Relaxed structures: In2Al3P5

Films of In2Al3P5 with (100) faces were cut to different thicknesses. Each has the bulk's composition, and bare surfaces. Indices refer to the conventional cell of the ordered crystal (Imm2). On the cubic axes of the simpler crystal in which Al and In aren't told apart, (100) is of the type {110}. The in-plane lattice was held at the bulk's, and all atoms relaxed.

The (100) surface of In2Al3P5 (Imm2), 4.0 Å film, relaxed in PBEsol:
20
Lattice="5.6205 0 0 0 19.9219 0 0 0 14.9885" pbc="T T F"
P 4.077 8.047 6.219
P 4.077 11.874 6.219
P 3.859 3.84 6.261
P 3.859 16.082 6.261
P 4.07 0 6.508
Al 3.097 9.961 7.107
In 3.005 6.012 7.211
In 3.005 13.91 7.211
Al 3.04 1.927 7.314
Al 3.04 17.995 7.314
Al 0.229 8.034 7.674
Al 0.229 11.888 7.674
In 0.195 3.949 7.777
In 0.195 15.973 7.777
Al 0.287 0 7.882
P 1.26 9.961 8.481
P 1.049 6.121 8.727
P 1.049 13.801 8.727
P 1.266 1.913 8.77
P 1.266 18.008 8.77

The (100) surface of In2Al3P5 (Imm2), 6.0 Å film, relaxed in PBEsol:
30
Lattice="5.6205 0 0 0 19.9219 0 0 0 16.9769" pbc="T T F"
P 4.144 3.831 6.18
P 4.144 16.091 6.18
P 4.275 0 6.395
P 4.285 8.081 6.354
P 4.285 11.841 6.354
In 2.983 5.974 6.787
In 2.983 13.948 6.787
Al 3.049 1.915 6.902
Al 3.052 9.961 6.937
Al 3.049 18.007 6.902
Al 5.428 0 8.488
P 1.299 1.885 8.488
In 5.341 3.902 8.488
P 1.085 6.061 8.488
Al 5.38 8.054 8.488
P 1.251 9.961 8.488
Al 5.38 11.868 8.488
P 1.085 13.861 8.488
In 5.341 16.02 8.488
P 1.299 18.037 8.488
Al 3.052 9.961 10.04
Al 3.049 1.915 10.075
Al 3.049 18.007 10.075
In 2.983 5.974 10.19
In 2.983 13.948 10.19
P 4.275 0 10.582
P 4.285 8.081 10.623
P 4.285 11.841 10.623
P 4.144 3.831 10.797
P 4.144 16.091 10.797

The (100) surface of In2Al3P5 (Imm2), 8.0 Å film, relaxed in PBEsol:
40
Lattice="5.6205 0 0 0 19.9219 0 0 0 18.9654" pbc="T T F"
P 4.118 3.803 6.174
P 4.118 16.119 6.174
P 4.297 8.083 6.294
P 4.297 11.838 6.294
P 4.278 0 6.461
In 3.064 5.975 6.883
In 3.064 13.947 6.883
Al 3.122 9.961 6.998
Al 3.091 1.911 7.063
Al 3.091 18.011 7.063
In 5.452 3.912 8.348
Al 5.488 8.057 8.327
Al 5.488 11.865 8.327
In 5.452 16.01 8.348
Al 5.508 0 8.467
P 1.153 6.076 8.497
P 1.324 9.961 8.497
P 1.153 13.846 8.497
P 1.349 1.88 8.621
P 1.349 18.042 8.621
P 4.159 8.081 10.345
P 4.159 11.841 10.345
P 4.134 0 10.469
P 3.963 3.885 10.468
Al 2.698 9.961 10.499
P 3.963 16.037 10.468
Al 2.678 1.904 10.639
In 2.641 6.049 10.618
In 2.641 13.873 10.618
Al 2.678 18.018 10.639
Al 0.281 8.05 11.902
Al 0.281 11.871 11.902
Al 0.312 0 11.967
In 0.254 3.986 12.083
In 0.254 15.936 12.083
P 1.468 9.961 12.504
P 1.487 1.878 12.671
P 1.487 18.044 12.671
P 1.307 6.158 12.791
P 1.307 13.764 12.791
